Computed properties of AgCuBi2O2S2 (P-4m2)

The starting structure is a calculated one from the Open Quantum Materials Database.

Structure relaxed by r2SCAN+D3(BJ) in the program VASP. Also run on that structure: G0W0@r2SCAN (VASP). Relaxed separately: rev-vdW-DF2 (VASP).

Computing times, on virtual CPUs of a shared Intel Xeon server
Method | k-points | One run
r2SCAN+D3(BJ) (VASP) | 7×7×3 | 6 min on 1 CPU
rev-vdW-DF2 (VASP) | 7×7×3 | 2.1 min on 1 CPU
revTPSS (VASP) | 7×7×3 | 5.5 min on 1 CPU
v2-sregTM (VASP) | 7×7×3 | 4.1 min on 1 CPU
N12-SX (VASP) | 4×4×2 | 2.6 min on 16 CPUs
HSE06+D3(BJ) (VASP) | 4×4×2 | 5.9 min on 16 CPUs
G0W0@r2SCAN (VASP) | 5×5×2 | 32 min on 16 CPUs
evGW0@r2SCAN (VASP) | 4×4×2 | 25 min on 16 CPUs
G0W0+BSE (VASP) | 8×8×3 | 27 min on 16 CPUs
One run is the wall time to compute the 8-atom cell from scratch, at fixed geometry with those k-points, plus any analysis of its bands, orbitals and charges, which differs between methods. Semilocal runs correct the energies, forces and stresses of HSE06+D3(BJ) (VASP) for a coarse k-mesh, and a single run's time leaves them out. The time of a method with +BSE in its name includes its semilocal bands and screening, but not the run whose gap it borrows.

A machine-learned potential finds that this structure, once disturbed, distorts and gains at least 32 meV per atom. The G0W0@r2SCAN gap is rough, as its basis and k-mesh aren't fully converged. Spin-orbit coupling is left out of the properties listed below, though the crystal holds Bi. The formation energy's elemental references include the S8 molecule. Optical values are for the mean permittivity over polarisations, from direct transitions, broadened by 0.1 eV or more, and lack excitons, local fields and phonons. They have a k-mesh of their own (18×18×8), which can leave them a few per cent off. For G0W0@r2SCAN they come from the transitions of r2SCAN+D3(BJ), all moved by the difference between the direct gaps, which can jump by a few tenths of an eV where that gap changes its k-point or its bands. The onset of absorption is not the band gap. In tests on known crystals, it was typically 23% too low in PBEsol and 8% too low in r2SCAN. In tests on transparent crystals, the index at 589 nm was typically 11% too high in PBEsol and 6% too high in r2SCAN.

The crystal is tetragonal (P-4m2). Its primitive cell in fractional coordinates:
a, b, c = 3.881, 3.881, 8.868 Å; α, β, γ = 90°, 90°, 90°
O 0.5 0.5 0.5
O 0 0 0.5
S 0 0.5 0.8148
S 0.5 0 0.1852
Cu 0.5 0.5 0
Ag 0 0 0
Bi 0 0.5 0.3574
Bi 0.5 0 0.6426

Property | r2SCAN+D3(BJ) | G0W0@r2SCAN | rev-vdW-DF2
Band gap (eV) | 0.84 | 1.06 | 0.50
Formation energy (eV/atom) | −0.772 | n/a | −0.767
Volume per atom (Å³) | 16.69 | n/a | 16.99
Onset of strong absorption (10 per μm), in eV | 2.03 | 2.22 | 1.65
Reflectance at 589 nm (%) | 35.1 | 33.4 | 37.6

In r2SCAN+D3(BJ) the gap is indirect; the valence edge is mainly S p and Cu d. The self-consistent evGW0@r2SCAN in the program VASP gives a band gap of 1.16 eV. The hybrid HSE06+D3(BJ) in the program VASP disagrees on the band gap, giving 1.46 eV. The hybrid N12-SX in the program VASP disagrees on the band gap, giving 1.41 eV.

At 0 K, rev-vdW-DF2 finds it unstable, with imaginary vibration at the zone centre (down to 86i cm⁻¹).